Relaxed structures: NiRh2O4

In NiRh2O4, one O atom in 16 was replaced by As or Br. All runs used one cell of 28 atoms, in which the atoms and the lattice relaxed.

NiRh2O4 (I41/amd), spin-polarized, relaxed in PBEsol:
{"group": "I4_1/amd", "origin": 2, "cell": {"a": 5.969, "c": 8.384}, "sites": [["Ni", "4b", 0, 0.25, 0.375], ["O", "16h", 0, 0.0184, 0.7576], ["Rh", "8c", 0, 0, 0]]}

NiRh2O4 (I41/amd), spin-polarized, relaxed in r2SCAN:
{"group": "I4_1/amd", "origin": 2, "cell": {"a": 6.083, "c": 8.198}, "sites": [["Ni", "4b", 0, 0.25, 0.375], ["O", "16h", 0, 0.0245, 0.7509], ["Rh", "8c", 0, 0, 0]]}

As substituting for O in NiRh2O4 (I41/amd), 1 in 16, spin-polarized, relaxed in PBEsol:
28
Lattice="-3.0036 3.0495 -4.2669 3.0434 -2.9952 -4.2565 -6.0345 -6.0333 0.0665" pbc="T T T"
O -4.72 -5.982 -7.489
Rh -0.001 -1.418 -7.439
Rh -6.061 -4.486 -7.346
As -2.981 -4.665 -5.422
Rh -1.461 -2.949 -5.375
O 0.165 -1.402 -5.403
O -6.067 -4.318 -5.307
Rh -4.545 -2.948 -5.326
Rh 1.492 -2.945 -5.307
O -2.989 -1.553 -5.269
Rh -7.572 -2.973 -5.206
O -3.026 -7.689 -5.082
O -6.132 -1.545 -5.117
Ni -6.036 -5.961 -4.157
Ni -0.046 -5.953 -4.248
O -4.279 -2.953 -3.317
O -1.598 -2.963 -3.292
O 1.578 -2.997 -3.258
Rh -2.97 -1.434 -3.228
O -1.673 -6.026 -3.058
Rh -2.992 -4.519 -3.125
O -4.399 0.058 -3.144
O -1.621 0.114 -3.101
O -4.414 -5.996 -2.996
Ni -5.432 -3.555 -2.075
Ni -0.032 -2.984 -2.124
O -3.006 -1.332 -1.166
O -0.078 -1.394 -0.976

As substituting for O in NiRh2O4 (I41/amd), 1 in 16, spin-polarized, relaxed in r2SCAN:
28
Lattice="-2.9218 3.0329 -4.4053 2.9504 -2.9266 -4.3501 -6.0872 -6.176 0.096" pbc="T T T"
Rh -0.07 -1.381 -7.705
O -1.48 -2.898 -7.554
Rh -6.07 -4.573 -7.533
O -4.637 -3.098 -7.407
O -0.031 -1.397 -5.665
O -6.037 -4.475 -5.461
Rh -1.575 -2.929 -5.508
Rh 1.42 -2.868 -5.498
As -2.958 -4.774 -5.413
Rh -4.522 -3.05 -5.401
Rh -7.54 -3.109 -5.326
O -6.107 -1.648 -5.276
O -3.105 -1.546 -5.334
O -3.163 -7.718 -5.168
Ni -6.032 -6.123 -4.277
Ni -0.196 -5.957 -4.286
O -4.317 -3.02 -3.359
O -1.609 -2.999 -3.382
O 1.481 -2.859 -3.44
O -7.739 -3.19 -3.346
Rh -3 -1.473 -3.293
O -1.614 0.059 -3.223
Rh -2.998 -4.579 -3.138
O -4.5 -5.981 -2.982
Ni -0.026 -3.002 -2.184
Ni -5.455 -3.686 -2.104
O -2.976 -1.343 -1.241
O -0.059 -1.377 -1.03

Br substituting for O in NiRh2O4 (I41/amd), 1 in 16, spin-polarized, relaxed in PBEsol:
28
Lattice="-3.0175 3.0199 -4.2736 3.0022 -3.049 -4.2834 -5.963 -6.0128 -0.0316" pbc="T T T"
Rh -0.034 -1.512 -7.462
O -4.578 -2.956 -7.396
O -1.417 -2.989 -7.338
Ni -2.999 0.044 -6.391
Br -2.988 -4.839 -5.578
O -5.94 -4.365 -5.493
O -0.038 -4.371 -5.386
Rh -4.489 -2.921 -5.357
O 0.027 -1.55 -5.391
Rh 1.479 -3.027 -5.318
Rh -1.472 -2.893 -5.278
O -2.994 -1.534 -5.205
O -3.059 1.616 -5.235
Ni 0.035 -5.961 -4.243
Ni -5.974 -5.842 -4.18
O -4.356 -3.054 -3.353
O -7.628 -3.034 -3.414
Rh -2.922 -7.523 -3.254
O 1.633 -3.014 -3.289
O -4.293 -6.016 -3.153
Rh -2.94 -4.473 -3.161
O -1.605 -2.925 -3.241
Rh -3.04 -1.462 -3.155
O -1.662 0.014 -3.082
Ni -6.022 -3.737 -2.653
Rh -4.461 -6.049 -1.121
O -2.982 -4.565 -1.12
O -5.938 -4.726 -1.018
